Relaxed structures: V4Mo5

Films of V4Mo5 with (110) faces were cut to different thicknesses. Each has the bulk's composition, and bare surfaces. The in-plane lattice was held at the bulk's, and all atoms relaxed.

V4Mo5 (I4/mmm), relaxed in PBEsol:
{"group": "I4/mmm", "cell": {"a": 9.144, "c": 3.054}, "sites": [["Mo", "2a", 0, 0, 0], ["Mo", "8i", 0, 0.3303, 0], ["V", "8h", 0.1658, 0.1658, 0.5]]}

The (110) surface of V4Mo5 (I4/mmm), 6.5 Å film, relaxed in r2SCAN:
9
Lattice="6.6891 0.0002 0 -0.7064 2.9916 0 0 0 17.2876" pbc="T T F"
Mo 4.21 0.994 6.523
Mo 1.772 1.998 6.523
V 0 0 6.591
V 2.125 0.502 8.644
Mo -0.353 1.496 8.644
V 3.858 2.49 8.644
V 0 0 10.697
Mo 4.21 0.994 10.765
Mo 1.772 1.998 10.765

The (110) surface of V4Mo5 (I4/mmm), 6.5 Å film, relaxed in PBEsol:
9
Lattice="6.6439 -0.0001 0 -0.7017 2.9719 0 0 0 17.2876" pbc="T T F"
Mo 4.184 0.988 6.54
Mo 1.758 1.984 6.54
V 0 0 6.608
V 2.113 0.499 8.644
Mo -0.351 1.486 8.644
V 3.829 2.473 8.644
V 0 0 10.68
Mo 4.184 0.988 10.748
Mo 1.758 1.984 10.748

The (110) surface of V4Mo5 (I4/mmm), 12.9 Å film, relaxed in r2SCAN:
18
Lattice="6.6891 0.0002 0 -0.7064 2.9916 0 0 0 23.7538" pbc="T T F"
Mo 4.203 0.992 6.506
Mo 1.779 1.999 6.506
V 0 0 6.581
V 2.112 0.499 8.607
Mo -0.353 1.496 8.613
V 3.871 2.493 8.607
V 0 0 10.789
Mo 4.242 1.002 10.776
Mo 1.741 1.99 10.776
Mo 2.094 0.494 12.978
V -0.353 1.496 12.965
Mo 3.889 2.497 12.978
Mo 0 0 15.141
V 4.224 0.997 15.147
V 1.759 1.994 15.147
Mo 2.133 0.504 17.247
V -0.353 1.496 17.173
Mo 3.85 2.488 17.247

The (110) surface of V4Mo5 (I4/mmm), 12.9 Å film, relaxed in PBEsol:
18
Lattice="6.6439 -0.0001 0 -0.7017 2.9719 0 0 0 23.7538" pbc="T T F"
Mo 4.183 0.988 6.548
Mo 1.759 1.984 6.548
V 0 0 6.612
V 2.098 0.495 8.629
Mo -0.351 1.486 8.64
V 3.844 2.476 8.629
V 0 0 10.801
Mo 4.214 0.995 10.783
Mo 1.728 1.977 10.783
Mo 2.079 0.491 12.971
V -0.351 1.486 12.953
Mo 3.863 2.481 12.971
Mo 0 0 15.114
V 4.195 0.99 15.124
V 1.748 1.981 15.124
V -0.351 1.486 17.142
Mo 2.11 0.498 17.206
Mo 3.832 2.474 17.206

The (110) surface of V4Mo5 (I4/mmm), 19.4 Å film, relaxed in r2SCAN:
27
Lattice="6.6891 0.0002 0 -0.7064 2.9916 0 0 0 30.2201" pbc="T T F"
Mo 4.202 0.992 6.483
Mo 1.78 2 6.483
V 0 0 6.555
V 2.113 0.499 8.585
Mo -0.353 1.496 8.586
V 3.87 2.493 8.585
Mo 4.244 1.002 10.747
Mo 1.738 1.99 10.747
V 0 0 10.759
V -0.353 1.496 12.948
Mo 2.095 0.495 12.953
Mo 3.888 2.497 12.953
Mo 0 0 15.11
V 4.239 1.001 15.11
V 1.744 1.991 15.11
Mo 2.095 0.495 17.267
V -0.353 1.496 17.272
Mo 3.888 2.497 17.267
V 0 0 19.461
Mo 4.244 1.002 19.473
Mo 1.738 1.99 19.473
V 2.113 0.499 21.635
Mo -0.353 1.496 21.634
V 3.87 2.493 21.635
V 0 0 23.665
Mo 4.202 0.992 23.737
Mo 1.78 2 23.737

The (110) surface of V4Mo5 (I4/mmm), 19.4 Å film, relaxed in PBEsol:
27
Lattice="6.6439 -0.0001 0 -0.7017 2.9719 0 0 0 30.2201" pbc="T T F"
Mo 4.182 0.987 6.546
Mo 1.76 1.984 6.546
V 0 0 6.607
V 2.098 0.495 8.628
Mo -0.351 1.486 8.634
V 3.844 2.476 8.628
V 0 0 10.792
Mo 4.216 0.995 10.775
Mo 1.727 1.976 10.775
Mo 2.079 0.491 12.969
V -0.351 1.486 12.959
Mo 3.863 2.481 12.969
Mo 0 0 15.11
V 4.207 0.993 15.11
V 1.735 1.978 15.11
Mo 2.079 0.491 17.251
V -0.351 1.486 17.261
Mo 3.863 2.481 17.251
V 0 0 19.428
Mo 4.216 0.995 19.445
Mo 1.727 1.976 19.445
V 2.098 0.495 21.592
Mo -0.351 1.486 21.586
V 3.844 2.476 21.592
V 0 0 23.613
Mo 4.182 0.987 23.674
Mo 1.76 1.984 23.674
